Crystal record: YMgNS (R-3m)

This crystal was built from YZnPS (R-3m) by replacing P by N, then replacing Zn by Mg.

r2SCAN+D3(BJ): meta-GGA DFT (our DFT code), gave the structure
HSE06+D3(BJ): hybrid DFT (our DFT code), relaxed for itself
rVV10: plane-wave DFT (our DFT code), relaxed for itself

Computing times, on virtual CPUs of a shared AMD EPYC server
Method | k-points | One run
r2SCAN+D3(BJ) (our DFT code) | 11×11×11 | 94 s on 1 CPU
rVV10 (our DFT code) | 11×11×11 | 54 s on 1 CPU
r2SCAN (our DFT code) | 11×11×11 | 52 s on 1 CPU
MVS (VASP) | 11×11×11 | not given
HSE06+D3(BJ) (our DFT code) | 10×10×10 | 25 s on 16 CPUs
One run is the wall time to compute the 8-atom cell from scratch, at fixed geometry with those k-points, plus any analysis of its bands, orbitals and charges, which differs between methods.

The formation energy's elemental references include the S8 molecule. HSE06+D3(BJ) (our DFT code): In tests on layered crystals, this functional made a layer's own lattice about 1% too small, and put the layers about 3% too close.

Property | Method and value
Band gap (eV) | r2SCAN+D3(BJ) gives 2.26, HSE06+D3(BJ) gives 2.66, rVV10 gives 1.84
Formation energy (eV/atom) | r2SCAN+D3(BJ) gives −1.446, HSE06+D3(BJ) gives −1.418, rVV10 gives −1.301
Volume per atom (Å³) | r2SCAN+D3(BJ) gives 18.00, HSE06+D3(BJ) gives 17.19, rVV10 gives 18.50
Harmonic-mean electron mass (m_e) | r2SCAN+D3(BJ) gives 0.562, HSE06+D3(BJ) gives 0.498, rVV10 gives 0.565

In r2SCAN+D3(BJ) the gap is indirect; the valence edge is mainly N p and S p; the conduction edge is mainly Y d.

At 0 K, r2SCAN+D3(BJ) finds no imaginary vibration at the zone centre, though rVV10 finds it unstable against strain.

The crystal is trigonal (R-3m). Its primitive cell in JSON:
{"lattice_angstrom": [[-1.8657, 3.2316, 0.0], [1.8657, 3.2316, 0.0], [-1.8657, -1.0772, -11.9417]], "species": ["N", "N", "S", "S", "Mg", "Mg", "Y", "Y"], "fractional": [[0.3708, 0.2583, 0.8875], [0.6292, 0.7417, 0.1125], [0.2099, 0.5801, 0.3702], [0.7901, 0.4199, 0.6298], [0.3105, 0.379, 0.0686], [0.6895, 0.621, 0.9314], [0.0849, 0.8301, 0.7452], [0.9151, 0.1699, 0.2548]]}